Relaxed structures: Sc2ZnO4

In Sc2ZnO4, every Zn atom was replaced by Mg or Cd. Each began in the structure of Sc2ZnO4, and the atoms and the lattice relaxed within its symmetry.

Sc2ZnO4 (R3m), relaxed in HSE06 (VASP):
{"group": "R3m", "cell": {"a": 3.379, "c": 26.172}, "sites": [["O", "3a", 0, 0, 0.119], ["O", "3a", 0, 0, 0.2981], ["O", "3a", 0, 0, 0.7057], ["O", "3a", 0, 0, 0.8672], ["Sc", "3a", 0, 0, 0.0015], ["Sc", "3a", 0, 0, 0.7856], ["Zn", "3a", 0, 0, 0.2229]]}

Sc2ZnO4 (R3m), relaxed in r2SCAN (VASP):
{"group": "R3m", "cell": {"a": 3.382, "c": 26.125}, "sites": [["O", "3a", 0, 0, 0.1323], ["O", "3a", 0, 0, 0.2944], ["O", "3a", 0, 0, 0.7023], ["O", "3a", 0, 0, 0.8805], ["Sc", "3a", 0, 0, 0.2143], ["Sc", "3a", 0, 0, 0.9989], ["Zn", "3a", 0, 0, 0.7774]]}

Sc2ZnO4 (R3m), relaxed in r2SCAN-L (VASP):
{"group": "R3m", "cell": {"a": 3.378, "c": 26.171}, "sites": [["O", "3a", 0, 0, 0.1188], ["O", "3a", 0, 0, 0.2981], ["O", "3a", 0, 0, 0.7057], ["O", "3a", 0, 0, 0.8672], ["Sc", "3a", 0, 0, 0.0016], ["Sc", "3a", 0, 0, 0.7856], ["Zn", "3a", 0, 0, 0.223]]}

Sc2MgO4 (R3m), relaxed in HSE06 (VASP):
{"group": "R3m", "cell": {"a": 3.39, "c": 25.712}, "sites": [["Mg", "3a", 0, 0, 0.7806], ["O", "3a", 0, 0, 0.1312], ["O", "3a", 0, 0, 0.2942], ["O", "3a", 0, 0, 0.7034], ["O", "3a", 0, 0, 0.8758], ["Sc", "3a", 0, 0, 0.001], ["Sc", "3a", 0, 0, 0.2138]]}

Sc2MgO4 (R3m), relaxed in PBEsol (Quantum ESPRESSO):
{"group": "R3m", "cell": {"a": 3.377, "c": 25.604}, "sites": [["Mg", "3a", 0, 0, 0.2194], ["O", "3a", 0, 0, 0.1239], ["O", "3a", 0, 0, 0.2971], ["O", "3a", 0, 0, 0.7057], ["O", "3a", 0, 0, 0.8686], ["Sc", "3a", 0, 0, 0.7859], ["Sc", "3a", 0, 0, 0.9993]]}

Sc2MgO4 (R3m), relaxed in r2SCAN (VASP):
{"group": "R3m", "cell": {"a": 3.396, "c": 25.647}, "sites": [["Mg", "3a", 0, 0, 0.2189], ["O", "3a", 0, 0, 0.1251], ["O", "3a", 0, 0, 0.2963], ["O", "3a", 0, 0, 0.7057], ["O", "3a", 0, 0, 0.8694], ["Sc", "3a", 0, 0, 0.7862], ["Sc", "3a", 0, 0, 0.9984]]}

Sc2MgO4 (R3m), relaxed in r2SCAN-L (VASP):
{"group": "R3m", "cell": {"a": 3.39, "c": 25.622}, "sites": [["Mg", "3a", 0, 0, 0.219], ["O", "3a", 0, 0, 0.125], ["O", "3a", 0, 0, 0.2963], ["O", "3a", 0, 0, 0.7057], ["O", "3a", 0, 0, 0.8693], ["Sc", "3a", 0, 0, 0.7862], ["Sc", "3a", 0, 0, 0.9985]]}

Sc2CdO4 (R3m), relaxed in HSE06 (VASP):
{"group": "R3m", "cell": {"a": 3.435, "c": 27.487}, "sites": [["Cd", "3a", 0, 0, 0.7741], ["O", "3a", 0, 0, 0.1411], ["O", "3a", 0, 0, 0.2934], ["O", "3a", 0, 0, 0.6955], ["O", "3a", 0, 0, 0.887], ["Sc", "3a", 0, 0, 0.2167], ["Sc", "3a", 0, 0, 0.9922]]}

Sc2CdO4 (R3m), relaxed in PBEsol (Quantum ESPRESSO):
{"group": "R3m", "cell": {"a": 3.413, "c": 27.359}, "sites": [["Cd", "3a", 0, 0, 0.2267], ["O", "3a", 0, 0, 0.112], ["O", "3a", 0, 0, 0.3049], ["O", "3a", 0, 0, 0.7064], ["O", "3a", 0, 0, 0.8585], ["Sc", "3a", 0, 0, 0.0083], ["Sc", "3a", 0, 0, 0.7832]]}

Sc2CdO4 (R3m), relaxed in r2SCAN (VASP):
{"group": "R3m", "cell": {"a": 3.438, "c": 27.544}, "sites": [["Cd", "3a", 0, 0, 0.7738], ["O", "3a", 0, 0, 0.1413], ["O", "3a", 0, 0, 0.2935], ["O", "3a", 0, 0, 0.6954], ["O", "3a", 0, 0, 0.8874], ["Sc", "3a", 0, 0, 0.2167], ["Sc", "3a", 0, 0, 0.992]]}

Sc2CdO4 (R3m), relaxed in r2SCAN-L (VASP):
{"group": "R3m", "cell": {"a": 3.433, "c": 27.574}, "sites": [["Cd", "3a", 0, 0, 0.2264], ["O", "3a", 0, 0, 0.1123], ["O", "3a", 0, 0, 0.3049], ["O", "3a", 0, 0, 0.7066], ["O", "3a", 0, 0, 0.8583], ["Sc", "3a", 0, 0, 0.0082], ["Sc", "3a", 0, 0, 0.7832]]}

Sc2CdO4 (R3m), held on the lattice of Sc2ZnO4, relaxed in HSE06 (VASP):
{"group": "R3m", "cell": {"a": 3.379, "c": 26.172}, "sites": [["Cd", "3a", 0, 0, 0.7739], ["O", "3a", 0, 0, 0.1402], ["O", "3a", 0, 0, 0.2941], ["O", "3a", 0, 0, 0.6946], ["O", "3a", 0, 0, 0.8887], ["Sc", "3a", 0, 0, 0.2169], ["Sc", "3a", 0, 0, 0.9916]]}

Sc2CdO4 (R3m), held on the lattice of Sc2ZnO4, relaxed in PBEsol (Quantum ESPRESSO):
{"group": "R3m", "cell": {"a": 3.36, "c": 25.988}, "sites": [["Cd", "3a", 0, 0, 0.2268], ["O", "3a", 0, 0, 0.11], ["O", "3a", 0, 0, 0.3059], ["O", "3a", 0, 0, 0.7057], ["O", "3a", 0, 0, 0.8595], ["Sc", "3a", 0, 0, 0.0091], ["Sc", "3a", 0, 0, 0.7829]]}

Sc2CdO4 (R3m), held on the lattice of Sc2ZnO4, relaxed in r2SCAN (VASP):
{"group": "R3m", "cell": {"a": 3.382, "c": 26.126}, "sites": [["Cd", "3a", 0, 0, 0.2263], ["O", "3a", 0, 0, 0.1109], ["O", "3a", 0, 0, 0.3055], ["O", "3a", 0, 0, 0.7058], ["O", "3a", 0, 0, 0.8598], ["Sc", "3a", 0, 0, 0.0087], ["Sc", "3a", 0, 0, 0.7831]]}

Sc2CdO4 (R3m), held on the lattice of Sc2ZnO4, relaxed in r2SCAN-L (VASP):
{"group": "R3m", "cell": {"a": 3.378, "c": 26.17}, "sites": [["Cd", "3a", 0, 0, 0.7735], ["O", "3a", 0, 0, 0.1406], ["O", "3a", 0, 0, 0.2942], ["O", "3a", 0, 0, 0.6942], ["O", "3a", 0, 0, 0.8894], ["Sc", "3a", 0, 0, 0.217], ["Sc", "3a", 0, 0, 0.991]]}
